Crystal record: Co2Ni2IrAl5 (P2/m)

This crystal was derived from Co2Ni2CuAl5 (P2/m; itself made from NiAl by substitution) by replacing Cu by Ir.

Method
We optimised the atoms and lattice with plane-wave r2SCAN in VASP, keeping the symmetry. For comparison we relaxed it with PBEsol (VASP) and the machine-learned potential SevenNet-l3i5.

Computing times, on virtual CPUs of a shared Intel Xeon server
Method | k-points | One run
r2SCAN (VASP) | 5×11×5 | 4.4 min on 16 CPUs
PBEsol (VASP) | 5×11×5 | 2.6 min on 6 CPUs
SevenNet-l3i5 | n/a | 1.1 s on 1 CPU
One run is the wall time to compute the 10-atom cell from scratch, at fixed geometry with those k-points, plus any analysis of its bands, orbitals and charges, which differs between methods.

r2SCAN tends to overstate a metal's moments. The density of states is a broadened average over interpolated bands, and can be 20% or more from the value at the Fermi level itself. The spins were started parallel, and another order may lie lower.

Structure
The crystal is monoclinic (P2/m). Its primitive cell in POSCAR format:
Co2Ni2IrAl5
1.0
6.4405 0 0.0218
0 2.9168 0
0.0214 0 6.416
Al Co Ni Ir
5 2 2 1
Direct
0.3131 0.5 0.9037
0.1067 0.5 0.3081
0.8933 0.5 0.6919
0.6869 0.5 0.0963
0.5 0.5 0.5
0.5997 0 0.7914
0.4003 0 0.2086
0.1999 0 0.6042
0.8001 0 0.3958
0 0 0

Properties
Property | r2SCAN | PBEsol | SevenNet-l3i5
Formation energy (eV/atom) | −0.721 | −0.698 | −0.727
Spin moment per atom (μB) | 0.21 | 0.06 | n/a
Volume per atom (Å³) | 12.05 | 11.94 | 12.27
Bulk modulus (GPa) | n/a | n/a | 184
Density of states at E_F (states/eV per atom) | 0.28 | 0.50 | n/a

It has no band gap in r2SCAN, and the states at the Fermi level are mainly Co d and Ni d.

Stability
At 0 K, SevenNet-l3i5 finds no imaginary vibration in a supercell of 20 atoms.